Ba2Au4AlGe3 (P-4m2)

The starting structure is a calculated one from the Alexandria database (agm004511724).

Method
The geometry is from r2SCAN (our DFT code, 500 eV cutoff) under symmetry constraints. Values from PBEsol (our DFT code), the machine-learned potential SevenNet-l3i5 and the hybrid HSE06 (our DFT code) follow a separate relaxation.

Computing times, on virtual CPUs of a shared AMD EPYC server
Method | k-points | One run
r2SCAN (our DFT code) | 8×8×3 | 2.2 min on 1 CPU
r2SCAN (VASP) | 8×8×3 | not given
PBEsol (our DFT code) | 8×8×3 | 60 s on 1 CPU
r2SCAN+SOC (our DFT code) | 8×8×3 | 4.5 min on 2 CPUs
HSE06 (our DFT code) | 8×8×3 | 84 s on 8 CPUs
HISS (our DFT code) | 8×8×3 | 77 s on 8 CPUs
SevenNet-l3i5 | n/a | under 1 s on 1 CPU
One run is the wall time to compute the 10-atom cell from scratch, at fixed geometry with those k-points, plus any analysis of its bands, orbitals and charges, which differs between methods.

HSE06 tends to make a metal's bands too wide and its moments too large, so a GGA is often nearer to measurement. The density of states is a broadened average over interpolated bands, and can be 20% or more from the value at the Fermi level itself. The k-mesh alone can make changes of about 3% in the density of states, so its trend here is hardly resolved.

Structure
The crystal is tetragonal, P-4m2 (No. 115), with a = 4.579 Å, c = 10.803 Å. Its sites are Al 1c (1/2, 1/2, 1/2); Ge 1d (0, 0, 1/2), 2g (0, 1/2, 0.1283); Ba 2g (1/2, 0, 0.2455); Au 1a (0, 0, 0), 1b (1/2, 1/2, 0), 2g (0, 1/2, 0.3778).

Properties
Property | Method and value
Formation energy (eV/atom) | r2SCAN gives −0.563, PBEsol gives −0.574, SevenNet-l3i5 gives −0.555, HSE06 gives −0.522
Bulk modulus (GPa) | PBEsol gives 78, HSE06 gives 70
Density of states within 0.4 eV of E_F (states/eV per atom) | r2SCAN gives 0.42, PBEsol gives 0.44, HSE06 gives 0.37
Shear modulus (GPa) | PBEsol gives 33, HSE06 gives 35

Stability
At 0 K, PBEsol finds no imaginary vibration at the zone centre, though SevenNet-l3i5 finds a vibration that is very soft or unstable.